Crystal record: LiSrAs (P-6m2)

LiSrAs was built from LiBaAs (P-6m2) by replacing Ba by Sr.

VASP relaxed the cell in PBEsol, with PBE PAW potentials (Li_sv, As, Sr_sv), a 520 eV cutoff, Gaussian smearing of 0.02 eV. That geometry also served for G0W0@PBEsol (VASP). A copy was also relaxed with the machine-learned potential PET-OMat-S and SCAN (GPAW).

Computing times, on virtual CPUs of a shared Intel Xeon server
Method | k-points | One run
PBEsol (VASP) | 8×8×7 | not given
SCAN (GPAW) | 8×8×7 | 47 s on 2 CPUs
PBE0@PBE (GPAW) | 5×5×4 | 68 s on 1 CPU
G0W0@PBEsol (VASP) | 4×4×3 | not given
PET-OMat-S | n/a | under 1 s on 1 CPU
One run is the wall time to compute the 3-atom cell from scratch, at fixed geometry with those k-points, plus any analysis of its bands, orbitals and charges, which differs between methods.

The G0W0@PBEsol k-mesh misses a band edge, which was reached by a step of 0.46 eV along the PBEsol bands.

The crystal is hexagonal (P-6m2). Its primitive cell in POSCAR format:
LiSrAs
1.0
4.3631 0 0
-2.1816 3.7786 0
0 0 4.2814
Li As Sr
1 1 1
Direct
0.3333 0.6667 0.5
0.6667 0.3333 0.5
0 0 0

Property | Method and value
Band gap (eV) | PBEsol gives 0.60, G0W0@PBEsol gives 1.17, SCAN gives 0.99
Formation energy (eV/atom) | PBEsol gives −0.950, PET-OMat-S gives −0.944
Volume per atom (Å³) | PBEsol gives 23.53, PET-OMat-S gives 24.45, SCAN gives 24.11
Bulk modulus (GPa) | PBEsol gives 41, PET-OMat-S gives 36
Harmonic-mean electron mass (m_e) | PBEsol gives 0.791
Harmonic-mean hole mass (m_e) | PBEsol gives 0.50
Shear modulus (GPa) | PBEsol gives 29, PET-OMat-S gives 25
Debye temperature from elasticity (K) | PBEsol gives 309, PET-OMat-S gives 288

In PBEsol the gap is indirect; the valence edge is mainly As p. The hybrid PBE0@PBE in the program GPAW disagrees on the band gap, giving 1.94 eV.

At 0 K, PBEsol finds no imaginary vibration at the zone centre.